Relaxed structures: La3Pt2Si4

One point defect at a time was put into La3Pt2Si4: La vacancy (site 2 of 2); Pt vacancy; Si interstitial. The perfect cell has 27 atoms. Its lattice was held, and the atoms relaxed.

A neutral La vacancy (site 2 of 2) in La3Pt2Si4 (C2/m), 27-atom cell, relaxed in r2SCAN:
26
Lattice="1.3087 0 -8.3614 5.737 -6.2658 0.0413 -5.737 -6.2658 -0.0413" pbc="T T T"
La 1.291 -8.329 -8.326
La 1.291 -4.203 -8.326
Si -1.937 -8.319 -7.81
Si 3.814 -6.266 -7.821
Si -1.937 -4.213 -7.81
Pt 2.117 -10.407 -6.054
Pt 2.117 -2.125 -6.054
Pt 2.253 -6.266 -5.989
La -1.039 -10.406 -5.581
La -1.039 -2.126 -5.581
Si -4.4 -6.266 -5.252
Si 1.401 -8.304 -5.08
Si 1.401 -4.228 -5.08
Si -0.049 -8.333 -3.194
Si 5.65 -6.266 -3.216
Si -0.049 -4.198 -3.194
La -3.345 -8.304 -2.896
La -3.345 -4.227 -2.896
La 2.359 -6.266 -2.788
Pt -0.849 -10.426 -2.331
Pt -0.849 -2.106 -2.331
Pt -0.82 -6.266 -2.229
Si -2.589 -6.266 -0.614
Si 3.226 -8.389 -0.543
Si 3.226 -4.142 -0.543
La 5.724 -6.266 0.001

A neutral La vacancy (site 2 of 2) in La3Pt2Si4 (C2/m), 27-atom cell, relaxed in PBEsol:
26
Lattice="1.3583 0 -8.2566 5.6502 -6.2354 -0.0069 -5.6502 -6.2354 0.0069" pbc="T T T"
La 1.349 -8.294 -8.229
La 1.349 -4.177 -8.229
Si -1.813 -8.273 -7.669
Si 3.839 -6.235 -7.748
Si -1.813 -4.197 -7.669
Pt 2.133 -10.358 -5.989
Pt 2.133 -2.113 -5.989
Pt 2.253 -6.235 -5.942
La -0.995 -10.366 -5.491
La -0.995 -2.104 -5.491
Si -4.306 -6.235 -5.148
Si 1.39 -8.262 -5.042
Si 1.39 -4.209 -5.042
Si 5.607 -6.235 -3.212
Si -0.004 -8.295 -3.135
Si -0.004 -4.176 -3.135
La -3.261 -8.272 -2.829
La 2.357 -6.235 -2.778
La -3.261 -4.199 -2.829
Pt -0.809 -10.379 -2.28
Pt -0.809 -2.091 -2.28
Pt -0.793 -6.235 -2.198
Si 3.163 -8.35 -0.562
Si -2.558 -6.235 -0.592
Si 3.163 -4.121 -0.562
La 5.641 -6.235 -0.04

A neutral Pt vacancy in La3Pt2Si4 (C2/m), 27-atom cell, relaxed in r2SCAN:
26
Lattice="1.3087 0 -8.3614 5.737 -6.2658 0.0413 -5.737 -6.2658 -0.0413" pbc="T T T"
La -4.425 -6.266 -8.395
Si -1.96 -8.357 -7.847
Si 3.764 -6.266 -7.844
Si -1.96 -4.175 -7.847
Pt 2.201 -10.45 -6.001
Pt 2.208 -6.266 -6.041
Pt 2.201 -2.082 -6.001
La -1.03 -10.434 -5.578
La -1.006 -6.266 -5.576
La -1.03 -2.097 -5.578
Si 1.389 -8.355 -5.171
Si 1.389 -4.177 -5.171
Si -4.302 -6.266 -5.136
Si -0.034 -8.395 -3.262
Si -0.034 -4.136 -3.262
Si 5.598 -6.266 -3.191
La -3.378 -8.346 -2.809
La 2.287 -6.266 -2.801
La -3.378 -4.186 -2.809
Pt -0.894 -10.432 -2.327
Pt -0.894 -2.099 -2.327
Si 3.249 -8.341 -0.501
Si -2.509 -6.266 -0.478
Si 3.249 -4.191 -0.501
La -0.016 -8.338 -0.026
La -0.016 -4.193 -0.026

A neutral Pt vacancy in La3Pt2Si4 (C2/m), 27-atom cell, relaxed in PBEsol:
26
Lattice="1.3583 0 -8.2566 5.6502 -6.2354 -0.0069 -5.6502 -6.2354 0.0069" pbc="T T T"
La -4.289 -6.235 -8.243
Si 3.795 -6.235 -7.764
Si -1.849 -8.31 -7.725
Si -1.849 -4.161 -7.725
Pt 2.215 -6.235 -5.987
Pt 2.202 -10.396 -5.949
Pt 2.202 -2.075 -5.949
La -0.981 -10.383 -5.487
La -0.961 -6.235 -5.486
La -0.981 -2.088 -5.487
Si 1.395 -8.31 -5.106
Si 1.395 -4.161 -5.106
Si -4.21 -6.235 -5.032
Si -0.008 -8.324 -3.199
Si 5.553 -6.235 -3.191
Si -0.008 -4.146 -3.199
La 2.296 -6.235 -2.777
La -3.3 -8.304 -2.748
La -3.3 -4.167 -2.748
Pt -0.851 -10.374 -2.287
Pt -0.851 -2.097 -2.287
Si 3.196 -8.307 -0.521
Si -2.452 -6.235 -0.472
Si 3.196 -4.163 -0.521
La -0.007 -8.298 -0.02
La -0.007 -4.173 -0.02

A neutral Si interstitial in La3Pt2Si4 (C2/m), 27-atom cell, relaxed in r2SCAN:
28
Lattice="1.3087 0 -8.3614 5.737 -6.2658 0.0413 -5.737 -6.2658 -0.0413" pbc="T T T"
La 6.972 -6.266 -8.19
Si -2.029 -8.317 -7.96
Si -2.029 -4.215 -7.96
Si 3.684 -6.266 -7.879
Pt 2.16 -10.473 -6.037
Pt 2.16 -2.059 -6.037
La -1.009 -10.227 -5.793
Pt 2.422 -6.266 -5.839
La -1.009 -2.305 -5.793
La -1.021 -6.266 -5.637
Si 1.356 -8.317 -5.195
Si 1.356 -4.215 -5.195
Si -4.48 -6.266 -5.092
Si 4.434 -6.266 -4.073
Si -0.15 -8.419 -3.266
Si -0.15 -4.113 -3.266
La 2.398 -10.312 -2.867
La 2.398 -2.22 -2.867
Si -5.205 -6.266 -2.736
La 2.005 -6.266 -2.651
Pt -0.932 -10.586 -2.523
Pt -0.932 -1.946 -2.523
Pt -0.993 -6.266 -2.438
Si 3.305 -8.308 -0.574
Si -2.511 -6.266 -0.613
Si 3.305 -4.224 -0.574
La -0.039 -8.342 -0.035
La -0.039 -4.19 -0.035

A neutral Si interstitial in La3Pt2Si4 (C2/m), 27-atom cell, relaxed in PBEsol:
28
Lattice="1.3583 0 -8.2566 5.6502 -6.2354 -0.0069 -5.6502 -6.2354 0.0069" pbc="T T T"
La 6.917 -6.235 -8.099
Si -1.94 -8.291 -7.855
Si -1.94 -4.18 -7.855
Si 3.713 -6.235 -7.788
Pt 2.174 -10.417 -5.968
Pt 2.174 -2.054 -5.968
Pt 2.443 -6.235 -5.774
La -0.943 -10.172 -5.702
La -0.943 -2.299 -5.702
La -0.987 -6.235 -5.573
Si 1.372 -8.262 -5.14
Si 1.372 -4.209 -5.14
Si -4.377 -6.235 -4.957
Si 4.406 -6.235 -4.059
Si -0.113 -8.378 -3.219
Si -0.113 -4.093 -3.219
La 2.399 -10.238 -2.866
La 2.399 -2.232 -2.866
Si -5.034 -6.235 -2.585
La 2.005 -6.235 -2.625
Pt -0.872 -10.545 -2.468
Pt -0.872 -1.925 -2.468
Pt -0.967 -6.235 -2.408
Si 3.253 -8.266 -0.595
Si -2.54 -6.235 -0.629
Si 3.253 -4.204 -0.595
La -0.05 -8.291 -0.04
La -0.05 -4.18 -0.04
